Relaxed structures: ScAlO3

In ScAlO3, every Al atom was replaced by Ga, Y, La or Bi. Each began in the structure of ScAlO3, and the atoms and the lattice relaxed within its symmetry.

ScLaO3 (R3c), relaxed in PBE (VASP):
{"group": "R3c", "cell": {"a": 5.787, "c": 14.199}, "sites": [["La", "6a", 0, 0, 0.1176], ["O", "18b", 0.0805, 0.3456, 0.4264], ["Sc", "6a", 0, 0, 0.3532]]}
